Relaxed structures: NaAcFeH6

One point defect at a time was put into NaAcFeH6: H vacancy (site 1 of 2); H vacancy (site 2 of 2); H interstitial. The perfect cell has 27 atoms. Its lattice was held, and the atoms relaxed.

NaAcFeH6 (P3m1), relaxed in r2SCAN:
{"group": "P3m1", "cell": {"a": 4.932, "c": 4.458}, "sites": [["Ac", "1c", "2/3", "1/3", 0.491], ["Fe", "1b", "1/3", "2/3", 0.1909], ["H", "3d", 0.0154, 0.5077, 0.9884], ["H", "3d", 0.1811, 0.3621, 0.3999], ["Na", "1a", 0, 0, 0.006]]}

A neutral H vacancy (site 1 of 2) in NaAcFeH6 (P3m1), 27-atom cell, spin-polarized, relaxed in r2SCAN:
26
Lattice="2.4658 4.2709 -4.4581 2.4658 -4.2709 -4.4581 -4.9316 0 -4.4581" pbc="T T T"
Na 0.025 -0.003 -13.323
H 2.518 0.027 -8.996
H -1.172 -2.177 -8.944
H 1.163 -2.162 -8.933
Na -0.047 -0.034 -8.907
H -1.252 2.089 -8.944
Fe -2.463 1.425 -8.06
Fe 2.526 1.392 -8.113
Fe -0.004 -2.849 -8.023
H 1.291 0.792 -7.279
H -1.132 -3.496 -7.092
H -0.02 -1.547 -7.09
H -1.352 0.776 -7.111
H 3.597 0.769 -7.052
H -2.463 2.725 -7.13
Ac -2.51 -1.421 -6.747
Ac 2.46 -1.404 -6.726
Ac 0.001 2.851 -6.702
H 1.232 -2.187 -4.545
H -2.445 0.052 -4.47
H 2.455 0.063 -4.499
H 1.307 2.104 -4.519
Na -0.009 0.054 -4.447
H -0.048 -1.512 -2.821
H 1.331 0.792 -2.672
H -1.341 0.777 -2.64

A neutral H vacancy (site 1 of 2) in NaAcFeH6 (P3m1), 27-atom cell, spin-polarized, relaxed in PBEsol:
26
Lattice="2.4414 4.2287 -4.4185 2.4414 -4.2287 -4.4185 -4.8829 0 -4.4185" pbc="T T T"
Na -0.04 -0.032 -8.867
H 2.518 -0.001 -8.903
H -1.239 2.076 -8.857
H -1.163 -2.152 -8.849
H 1.149 -2.138 -8.843
Fe 2.51 1.373 -8.055
Fe -2.439 1.411 -7.985
Fe -0.006 -2.82 -7.933
H 1.276 0.784 -7.24
H -2.437 2.695 -7.057
H -1.13 -3.464 -7.016
H -0.024 -1.526 -7.014
H -1.338 0.769 -7.044
H 3.523 0.782 -6.971
Ac -2.494 -1.405 -6.693
Ac 2.436 -1.388 -6.669
Ac 0.005 2.821 -6.643
H 1.256 -2.177 -4.496
H 2.429 0.058 -4.456
H 1.285 2.086 -4.467
Na -4.851 -0.004 -4.398
Na -0.014 0.049 -4.444
H -2.427 0.057 -4.421
H -0.052 -1.495 -2.822
H -1.324 0.767 -2.604
H 1.319 0.789 -2.642

A neutral H vacancy (site 2 of 2) in NaAcFeH6 (P3m1), 27-atom cell, spin-polarized, relaxed in r2SCAN (doubtful):
26
Lattice="2.4658 4.2709 -4.4581 2.4658 -4.2709 -4.4581 -4.9316 0 -4.4581" pbc="T T T"
Na 0.005 -0.002 -13.336
H -1.225 -2.145 -8.997
H 2.461 0.059 -8.959
H -1.294 2.107 -8.957
Na -0.01 0.003 -8.889
Fe -0.025 -2.831 -8.102
Fe -2.471 1.431 -8.058
Fe 2.457 1.423 -8.07
H -1.106 -3.497 -7.12
H 0.012 -1.556 -7.125
H -1.343 0.784 -7.122
H 1.336 0.779 -7.126
H 3.582 0.772 -7.134
H -2.471 2.727 -7.121
Ac -2.46 -1.427 -6.742
Ac 2.465 -1.423 -6.731
Ac -0.009 2.853 -6.73
H -1.191 -2.177 -4.508
H 1.164 -2.174 -4.518
H -2.405 0.029 -4.467
Na 0.029 -0.016 -4.482
H 2.462 0.082 -4.513
H -1.229 2.071 -4.475
H 1.299 2.115 -4.513
H -0.01 -1.533 -2.688
H 1.319 0.77 -2.683

A neutral H vacancy (site 2 of 2) in NaAcFeH6 (P3m1), 27-atom cell, spin-polarized, relaxed in PBEsol:
26
Lattice="2.4414 4.2287 -4.4185 2.4414 -4.2287 -4.4185 -4.8829 0 -4.4185" pbc="T T T"
H -1.234 -2.11 -8.884
H 2.434 0.05 -8.875
H -1.279 2.09 -8.865
Na -0.015 0.008 -8.846
Na -2.44 4.224 -8.833
Fe -0.022 -2.805 -8.059
Fe -2.448 1.419 -7.972
Fe 2.431 1.409 -8
H -1.085 -3.454 -7.074
H 0.008 -1.555 -7.077
H 1.32 0.774 -7.061
H 3.539 0.762 -7.067
H -1.327 0.779 -7.049
H -2.45 2.704 -7.043
Ac -2.434 -1.414 -6.682
Ac 2.429 -1.417 -6.675
Ac -0.005 2.836 -6.673
H 1.162 -2.15 -4.47
H -1.185 -2.146 -4.465
Na 0.035 -0.013 -4.471
H 2.439 0.079 -4.462
H 1.277 2.098 -4.458
H -2.375 0.003 -4.424
H -1.191 2.061 -4.429
H -0.006 -1.528 -2.656
H 1.312 0.761 -2.64

A neutral H interstitial in NaAcFeH6 (P3m1), 27-atom cell, spin-polarized, relaxed in r2SCAN:
{"group": "R3", "cell": {"a": 8.542, "c": 13.374}, "sites": [["Ac", "9b", 0.0027, 0.6681, 0.5029], ["Fe", "3a", 0, 0, 0.283], ["Fe", "3a", 0, 0, 0.603], ["Fe", "3a", 0, 0, 0.9388], ["H", "3a", 0, 0, 0.393], ["H", "9b", 0, 0.1489, 0.2079], ["H", "9b", 0.0004, 0.1527, 0.8685], ["H", "9b", 0.0006, 0.8321, 0.3307], ["H", "9b", 0.002, 0.8414, 0.006], ["H", "9b", 0.1551, 0.0006, 0.5346], ["H", "9b", 0.1604, 0.1585, 0.6705], ["Na", "9b", 0.0065, 0.3334, 0.6661]]}

A neutral H interstitial in NaAcFeH6 (P3m1), 27-atom cell, spin-polarized, relaxed in PBEsol:
{"group": "R3", "cell": {"a": 8.457, "c": 13.256}, "sites": [["Ac", "9b", 0.003, 0.6687, 0.5025], ["Fe", "3a", 0, 0, 0.2839], ["Fe", "3a", 0, 0, 0.6014], ["Fe", "3a", 0, 0, 0.9378], ["H", "3a", 0, 0, 0.397], ["H", "9b", 0.0001, 0.1479, 0.2089], ["H", "9b", 0.0006, 0.1532, 0.8673], ["H", "9b", 0.0007, 0.8304, 0.3314], ["H", "9b", 0.0019, 0.8405, 0.0048], ["H", "9b", 0.1572, 0.0009, 0.534], ["H", "9b", 0.1609, 0.1591, 0.669], ["Na", "9b", 0.0066, 0.3337, 0.6686]]}
